Relaxed structures: Mg2BN2Cl

In Mg2BN2Cl, every Mg atom was replaced by Zn or Cd. Each began in the structure of Mg2BN2Cl, and the atoms and the lattice relaxed within its symmetry.

Mg2BN2Cl (C2/c), relaxed in r2SCAN (our DFT code):
{"group": "C2/c", "cell": {"a": 9.038, "b": 6.489, "c": 6.505, "beta": 110.32}, "sites": [["B", "4e", 0, 0.1031, 0.25], ["Cl", "4e", 0, 0.3816, 0.75], ["Mg", "8f", 0.2432, 0.4079, 0.338], ["N", "8f", 0.1574, 0.1069, 0.321]]}

Mg2BN2Cl (C2/c), relaxed in r2SCAN-L (VASP):
{"group": "C2/c", "cell": {"a": 9.019, "b": 6.438, "c": 6.491, "beta": 110.17}, "sites": [["B", "4e", 0, 0.1036, 0.25], ["Cl", "4e", 0, 0.3811, 0.75], ["Mg", "8f", 0.2423, 0.4111, 0.3411], ["N", "8f", 0.1578, 0.1077, 0.3198]]}

Mg2BN2Cl (C2/c), relaxed in PBEsol0 (our DFT code):
{"group": "C2/c", "cell": {"a": 8.995, "b": 6.44, "c": 6.457, "beta": 110.16}, "sites": [["B", "4e", 0, 0.1027, 0.25], ["Cl", "4e", 0, 0.3801, 0.75], ["Mg", "8f", 0.2429, 0.4077, 0.3374], ["N", "8f", 0.1575, 0.1067, 0.3215]]}

Mg2BN2Cl (C2/c), relaxed in optB88-vdW (SIESTA):
{"group": "C2/c", "cell": {"a": 9.166, "b": 6.58, "c": 6.491, "beta": 111.54}, "sites": [["B", "4e", 0, 0.0998, 0.75], ["Cl", "4e", 0, 0.3772, 0.25], ["Mg", "8f", 0.2412, 0.4035, 0.8288], ["N", "8f", 0.1591, 0.1049, 0.822]]}

Zn2BN2Cl (C2/c), relaxed in PBEsol (our DFT code):
{"group": "C2/c", "cell": {"a": 8.968, "b": 6.183, "c": 6.374, "beta": 110.83}, "sites": [["B", "4e", 0, 0.1012, 0.75], ["Cl", "4e", 0, 0.3744, 0.25], ["N", "8f", 0.1602, 0.1094, 0.8144], ["Zn", "8f", 0.2386, 0.4205, 0.8432]]}

Zn2BN2Cl (C2/c), relaxed in HSE06 (VASP):
{"group": "C2/c", "cell": {"a": 8.995, "b": 6.272, "c": 6.456, "beta": 110.38}, "sites": [["B", "4e", 0, 0.1039, 0.25], ["Cl", "4e", 0, 0.3784, 0.75], ["N", "8f", 0.1585, 0.1094, 0.3153], ["Zn", "8f", 0.2411, 0.4185, 0.3442]]}

Zn2BN2Cl (C2/c), relaxed in PBEsol0 (our DFT code):
{"group": "C2/c", "cell": {"a": 8.935, "b": 6.181, "c": 6.351, "beta": 110.49}, "sites": [["B", "4e", 0, 0.1029, 0.25], ["Cl", "4e", 0, 0.3759, 0.75], ["N", "8f", 0.1592, 0.1095, 0.3146], ["Zn", "8f", 0.2397, 0.4193, 0.3438]]}

Zn2BN2Cl (C2/c), relaxed in optB88-vdW (SIESTA):
{"group": "C2/c", "cell": {"a": 9.064, "b": 6.277, "c": 6.395, "beta": 110.9}, "sites": [["B", "4e", 0, 0.1043, 0.75], ["Cl", "4e", 0, 0.3674, 0.25], ["N", "8f", 0.1605, 0.1121, 0.8142], ["Zn", "8f", 0.24, 0.4194, 0.841]]}

Cd2BN2Cl (C2/c), relaxed in PBEsol (our DFT code):
{"group": "C2/c", "cell": {"a": 9.395, "b": 6.877, "c": 6.918, "beta": 112.13}, "sites": [["B", "4e", 0, 0.1086, 0.75], ["Cd", "8f", 0.2429, 0.4096, 0.8228], ["Cl", "4e", 0, 0.3659, 0.25], ["N", "8f", 0.1543, 0.1131, 0.8213]]}

Cd2BN2Cl (C2/c), relaxed in r2SCAN-L (VASP):
{"group": "C2/c", "cell": {"a": 9.488, "b": 7.064, "c": 6.84, "beta": 113.37}, "sites": [["B", "4e", 0, 0.1041, 0.75], ["Cd", "8f", 0.2417, 0.3951, 0.8047], ["Cl", "4e", 0, 0.3723, 0.25], ["N", "8f", 0.1534, 0.1082, 0.8231]]}

Cd2BN2Cl (C2/c), relaxed in HSE06 (VASP):
{"group": "C2/c", "cell": {"a": 9.431, "b": 6.945, "c": 7.052, "beta": 111.42}, "sites": [["B", "4e", 0, 0.1116, 0.25], ["Cd", "8f", 0.2468, 0.4115, 0.3305], ["Cl", "4e", 0, 0.3685, 0.75], ["N", "8f", 0.1522, 0.1144, 0.3201]]}

Cd2BN2Cl (C2/c), relaxed in PBEsol0 (our DFT code):
{"group": "C2/c", "cell": {"a": 9.353, "b": 6.85, "c": 6.9, "beta": 111.73}, "sites": [["B", "4e", 0, 0.1099, 0.75], ["Cd", "8f", 0.2445, 0.4102, 0.8262], ["Cl", "4e", 0, 0.3667, 0.25], ["N", "8f", 0.1534, 0.1136, 0.8205]]}

Cd2BN2Cl (C2/c), relaxed in optB88-vdW (SIESTA):
{"group": "C2/c", "cell": {"a": 9.629, "b": 7.154, "c": 6.619, "beta": 117.31}, "sites": [["B", "4e", 0, 0.0897, 0.75], ["Cd", "8f", 0.2328, 0.3751, 0.7734], ["Cl", "4e", 0, 0.3746, 0.25], ["N", "8f", 0.1572, 0.0971, 0.8235]]}
